Cs2ZnSnCl6 (Fm-3m)

Cs2ZnSnCl6 was modelled from Cs2MgSnCl6 (Fm-3m) by replacing Mg by Zn.

Method
We optimised the atoms and lattice with plane-wave HSE06 in VASP, keeping the symmetry. We then ran PBEsol+U (VASP; U = 7.5 eV on Zn d) on the result. For comparison we relaxed it with r2SCAN (VASP).

Computing times, on virtual CPUs of a shared Intel Xeon server
Method | k-points | One run
HSE06 (VASP) | 3×3×3 | not given
r2SCAN (VASP) | 5×5×5 | not given
PBEsol+U (VASP) | 5×5×5 | not given
MS2 (GPAW) | 5×5×5 | 6.6 min on 2 CPUs
DD-RSH-CAM (VASP) | 3×3×3 | not given
One run is the wall time to compute the 10-atom cell from scratch, at fixed geometry with those k-points, plus any analysis of its bands, orbitals and charges, which differs between methods. One run of DD-RSH-CAM (VASP) leaves out the run for its permittivity. Semilocal runs correct the energies, forces and stresses of HSE06 (VASP) for a coarse k-mesh, and a single run's time leaves them out.

A machine-learned potential finds that this structure, once disturbed, distorts and gains at least 29 meV per atom.

Structure
The crystal is cubic (Fm-3m). Its primitive cell in POSCAR format:
Cs2ZnSnCl6
1.0
0 5.3041 5.3041
5.3041 0 5.3041
5.3041 5.3041 0
Zn Cl Sn Cs
1 6 1 2
Direct
0 0 0
0.7649 0.2351 0.2351
0.2351 0.7649 0.7649
0.2351 0.7649 0.2351
0.7649 0.2351 0.7649
0.2351 0.2351 0.7649
0.7649 0.7649 0.2351
0.5 0.5 0.5
0.25 0.25 0.25
0.75 0.75 0.75

Zn has 6 Cl at 2.49 Å; Sn has 6 Cl at 2.81 Å.

Properties
Property | Method and value
Band gap (eV) | HSE06 gives 2.74, r2SCAN gives 2.17, PBEsol+U gives 1.93
Formation energy (eV/atom) | HSE06 gives −1.536, r2SCAN gives −1.683
Volume per atom (Å³) | HSE06 gives 29.84, r2SCAN gives 29.27
Harmonic-mean electron mass (m_e) | r2SCAN gives 0.327
Harmonic-mean hole mass (m_e) | r2SCAN gives 0.63

In HSE06 the gap is indirect. The hybrid DD-RSH-CAM in the program VASP disagrees on the band gap, giving 3.63 eV.

Stability
At 0 K, PBEsol in the program GPAW finds no imaginary vibration at the zone centre, though the machine-learned potential PET-MAD-S 1.6 finds it unstable, with imaginary vibration in a supercell of 80 atoms (down to 29i cm⁻¹).